Orthorhombic Y6Zn5Al from first principles

The starting structure is a calculated one from the Alexandria database (agm006078466).

Method
The geometry is from r2SCAN (our DFT code, 500 eV cutoff) under symmetry constraints. Single-point runs followed with the hybrid HSE06 (our DFT code). Values from PBEsol (our DFT code) and the machine-learned potential PET-OMAD-S follow a separate relaxation.

Computing times, on virtual CPUs of a shared AMD EPYC server
Method | k-points | One run
r2SCAN (our DFT code) | 7×7×5 | 70 s on 1 CPU
r2SCAN (VASP) | 7×7×5 | not given
PBEsol (our DFT code) | 7×7×5 | 52 s on 1 CPU
r2SCAN (our DFT code, second run) | 7×7×5 | 54 s on 1 CPU
HSE06 (our DFT code) | 7×7×5 | 37 s on 12 CPUs
PET-OMAD-S | n/a | under 1 s on 1 CPU
One run is the wall time to compute the 12-atom cell from scratch, at fixed geometry with those k-points, plus any analysis of its bands, orbitals and charges, which differs between methods.

HSE06 tends to make a metal's bands too wide and its moments too large, so a GGA is often nearer to measurement. The density of states is a broadened average over interpolated bands, and can be 20% or more from the value at the Fermi level itself.

Structure
data_Y6Zn5Al
_symmetry_space_group_name_H-M 'Cmmm'
_symmetry_Int_Tables_number 65
_cell_length_a 5.045
_cell_length_b 15.16
_cell_length_c 7.162
_cell_angle_alpha 90
_cell_angle_beta 90
_cell_angle_gamma 90
loop_
_atom_site_label
_atom_site_fract_x
_atom_site_fract_y
_atom_site_fract_z
Al1 0 0.5 0.5
Zn1 0 0.5 0
Zn2 0 0.1652 0
Zn3 0 0.164 0.5
Y1 0 0 0.2462
Y2 0 0.3319 0.2487

Stability
At 0 K, PBEsol finds no imaginary vibration at the zone centre.

Properties
Property | r2SCAN | HSE06 | PBEsol | PET-OMAD-S
Formation energy (eV/atom) | −0.415 | n/a | −0.371 | −0.378
Volume per atom (Å³) | 22.82 | n/a | 22.01 | 22.01
Bulk modulus (GPa) | n/a | n/a | 67 | 59
Density of states within 0.4 eV of E_F (states/eV per atom) | 0.72 | 0.61 | 0.84 | n/a
Shear modulus (GPa) | n/a | n/a | 37 | 31
Debye temperature from elasticity (K) | n/a | n/a | 305 | 280
Highest phonon at Γ (cm⁻¹) | n/a | n/a | 250 | 249

It has no band gap in r2SCAN, and the states at the Fermi level are mainly Y d. It has none in HSE06 either.